Trigonal Au2BrI from first principles

This crystal was built from Cu2BrI (R3m; itself made from CuI by substitution) by replacing Cu by Au.

GPAW relaxed the cell in PBEsol, with GPAW's PBE PAW data sets, plane waves to 550 eV, Gaussian smearing of 0.02 eV. That geometry also served for the hybrid B3LYP (VASP). A copy was also relaxed with the machine-learned potential PET-OMat-S and PBE (Quantum ESPRESSO).

Computing times, on virtual CPUs of a shared server
Method | k-points | One run
PBEsol (GPAW) | 7×7×7 | 90 s on 2 CPUs
PBE (Quantum ESPRESSO) | 7×7×7 | not given
r2SCAN+rVV10 (VASP) | 7×7×7 | not given
B3LYP (VASP) | 4×4×4 | not given
PET-OMat-S | n/a | under 1 s on 1 CPU
One run is the wall time to compute the 4-atom cell from scratch, at fixed geometry with those k-points, plus any analysis of its bands, orbitals and charges, which differs between methods.

A machine-learned potential finds that this structure, once disturbed, distorts and gains at least 135 meV per atom. Spin-orbit coupling is left out of the properties listed below, though the crystal holds I. The formation energy's elemental references include the Br2 molecule and the I2 molecule.

The crystal is trigonal (R3m). Its primitive cell in extended XYZ format, in Å:
4
Lattice="2.2156 3.8375 0 -2.2156 3.8375 0 0 -2.5583 7.2892" pbc="T T T"
Au 0 5.117 4.621
Au 0 2.558 0.9
Br 0 5.117 7.272
I 0 2.558 3.608

At 0 K, PBEsol finds a vibration that is very soft or unstable. In PBEsol it is unstable against its elements.

Property | Method and value
Band gap (eV) | PBEsol gives 0.00, B3LYP gives 0.74, PBE gives 0.00
Formation energy (eV/atom) | PBEsol gives 0.032, PET-OMat-S gives −0.016
Volume per atom (Å³) | PBEsol gives 30.99, PET-OMat-S gives 32.85, PBE gives 32.78
Highest TO phonon at Γ (cm⁻¹) | PBEsol gives 150, PET-OMat-S gives 140

It has no band gap in PBEsol.